Relaxed structures: AgGaSe2

In AgGaSe2, every Se atom was replaced by S or Te. Each began in the structure of AgGaSe2, and the atoms and the lattice relaxed within its symmetry.

AgGaSe2 (P-4m2), relaxed in r2SCAN (VASP):
{"group": "P-4m2", "cell": {"a": 3.953, "c": 6.351}, "sites": [["Ag", "1a", 0, 0, 0], ["Ga", "1c", 0.5, 0.5, 0.5], ["Se", "2g", 0, 0.5, 0.2752]]}

AgGaSe2 (P-4m2), relaxed in PBEsol (GPAW):
{"group": "P-4m2", "cell": {"a": 3.977, "c": 6.185}, "sites": [["Ag", "1a", 0, 0, 0], ["Ga", "1c", 0.5, 0.5, 0.5], ["Se", "2g", 0, 0.5, 0.268]]}

AgGaSe2 (P-4m2), relaxed in optB86b-vdW (VASP):
{"group": "P-4m2", "cell": {"a": 3.981, "c": 6.312}, "sites": [["Ag", "1a", 0, 0, 0], ["Ga", "1c", 0.5, 0.5, 0.5], ["Se", "2g", 0, 0.5, 0.2712]]}

AgGaSe2 (P-4m2), relaxed in vdW-DF3-opt2 (Quantum ESPRESSO):
{"group": "P-4m2", "cell": {"a": 3.985, "c": 6.296}, "sites": [["Ag", "1a", 0, 0, 0], ["Ga", "1c", 0.5, 0.5, 0.5], ["Se", "2g", 0, 0.5, 0.2709]]}

AgGaSe2 (P-4m2), relaxed in r2SCAN0 (VASP):
{"group": "P-4m2", "cell": {"a": 3.923, "c": 6.38}, "sites": [["Ag", "1a", 0, 0, 0], ["Ga", "1c", 0.5, 0.5, 0.5], ["Se", "2g", 0, 0.5, 0.2784]]}

AgGaSe2 (P-4m2), relaxed in vdW-DF-cx (SIESTA):
{"group": "P-4m2", "cell": {"a": 3.975, "c": 6.353}, "sites": [["Ag", "1a", 0, 0, 0], ["Ga", "1c", 0.5, 0.5, 0.5], ["Se", "2g", 0, 0.5, 0.27]]}

AgGaS2 (P-4m2), relaxed in r2SCAN (VASP):
{"group": "P-4m2", "cell": {"a": 3.736, "c": 6.137}, "sites": [["Ag", "1a", 0, 0, 0], ["Ga", "1c", 0.5, 0.5, 0.5], ["S", "2g", 0, 0.5, 0.2817]]}

AgGaS2 (P-4m2), relaxed in HSE06 (VASP):
{"group": "P-4m2", "cell": {"a": 3.749, "c": 6.148}, "sites": [["Ag", "1a", 0, 0, 0], ["Ga", "1c", 0.5, 0.5, 0.5], ["S", "2g", 0, 0.5, 0.2833]]}

AgGaS2 (P-4m2), relaxed in r2SCAN0 (VASP):
{"group": "P-4m2", "cell": {"a": 3.716, "c": 6.169}, "sites": [["Ag", "1a", 0, 0, 0], ["Ga", "1c", 0.5, 0.5, 0.5], ["S", "2g", 0, 0.5, 0.2844]]}

AgGaS2 (P-4m2), relaxed in vdW-DF-cx (SIESTA):
{"group": "P-4m2", "cell": {"a": 3.749, "c": 6.13}, "sites": [["Ag", "1a", 0, 0, 0], ["Ga", "1c", 0.5, 0.5, 0.5], ["S", "2g", 0, 0.5, 0.2761]]}

AgGaTe2 (P-4m2), relaxed in r2SCAN (VASP):
{"group": "P-4m2", "cell": {"a": 4.332, "c": 6.537}, "sites": [["Ag", "1a", 0, 0, 0], ["Ga", "1c", 0.5, 0.5, 0.5], ["Te", "2g", 0, 0.5, 0.2621]]}

AgGaTe2 (P-4m2), relaxed in PBEsol (GPAW):
{"group": "P-4m2", "cell": {"a": 4.329, "c": 6.366}, "sites": [["Ag", "1a", 0, 0, 0], ["Ga", "1c", 0.5, 0.5, 0.5], ["Te", "2g", 0, 0.5, 0.2565]]}

AgGaTe2 (P-4m2), relaxed in optB86b-vdW (VASP):
{"group": "P-4m2", "cell": {"a": 4.357, "c": 6.484}, "sites": [["Ag", "1a", 0, 0, 0], ["Ga", "1c", 0.5, 0.5, 0.5], ["Te", "2g", 0, 0.5, 0.2587]]}

AgGaTe2 (P-4m2), relaxed in vdW-DF3-opt2 (Quantum ESPRESSO):
{"group": "P-4m2", "cell": {"a": 4.364, "c": 6.496}, "sites": [["Ag", "1a", 0, 0, 0], ["Ga", "1c", 0.5, 0.5, 0.5], ["Te", "2g", 0, 0.5, 0.259]]}

AgGaTe2 (P-4m2), relaxed in HSE06 (VASP):
{"group": "P-4m2", "cell": {"a": 4.329, "c": 6.58}, "sites": [["Ag", "1a", 0, 0, 0], ["Ga", "1c", 0.5, 0.5, 0.5], ["Te", "2g", 0, 0.5, 0.2643]]}

AgGaTe2 (P-4m2), relaxed in r2SCAN0 (VASP):
{"group": "P-4m2", "cell": {"a": 4.29, "c": 6.581}, "sites": [["Ag", "1a", 0, 0, 0], ["Ga", "1c", 0.5, 0.5, 0.5], ["Te", "2g", 0, 0.5, 0.2657]]}

AgGaTe2 (P-4m2), relaxed in vdW-DF-cx (SIESTA):
{"group": "P-4m2", "cell": {"a": 4.35, "c": 6.484}, "sites": [["Ag", "1a", 0, 0, 0], ["Ga", "1c", 0.5, 0.5, 0.5], ["Te", "2g", 0, 0.5, 0.2575]]}

AgGaS2 (P-4m2), held on the lattice of AgGaSe2, relaxed in r2SCAN (VASP):
{"group": "P-4m2", "cell": {"a": 3.953, "c": 6.35}, "sites": [["Ag", "1a", 0, 0, 0], ["Ga", "1c", 0.5, 0.5, 0.5], ["S", "2g", 0, 0.5, 0.2883]]}

AgGaS2 (P-4m2), held on the lattice of AgGaSe2, relaxed in PBEsol (GPAW):
{"group": "P-4m2", "cell": {"a": 3.977, "c": 6.185}, "sites": [["Ag", "1a", 0, 0, 0], ["Ga", "1c", 0.5, 0.5, 0.5], ["S", "2g", 0, 0.5, 0.279]]}

AgGaS2 (P-4m2), held on the lattice of AgGaSe2, relaxed in HSE06 (VASP):
{"group": "P-4m2", "cell": {"a": 3.964, "c": 6.364}, "sites": [["Ag", "1a", 0, 0, 0], ["Ga", "1c", 0.5, 0.5, 0.5], ["S", "2g", 0, 0.5, 0.2908]]}

AgGaS2 (P-4m2), held on the lattice of AgGaSe2, relaxed in r2SCAN0 (VASP):
{"group": "P-4m2", "cell": {"a": 3.923, "c": 6.381}, "sites": [["Ag", "1a", 0, 0, 0], ["Ga", "1c", 0.5, 0.5, 0.5], ["S", "2g", 0, 0.5, 0.2921]]}

AgGaS2 (P-4m2), held on the lattice of AgGaSe2, relaxed in vdW-DF-cx (SIESTA):
{"group": "P-4m2", "cell": {"a": 3.974, "c": 6.354}, "sites": [["Ag", "1a", 0, 0, 0], ["Ga", "1c", 0.5, 0.5, 0.5], ["S", "2g", 0, 0.5, 0.2802]]}
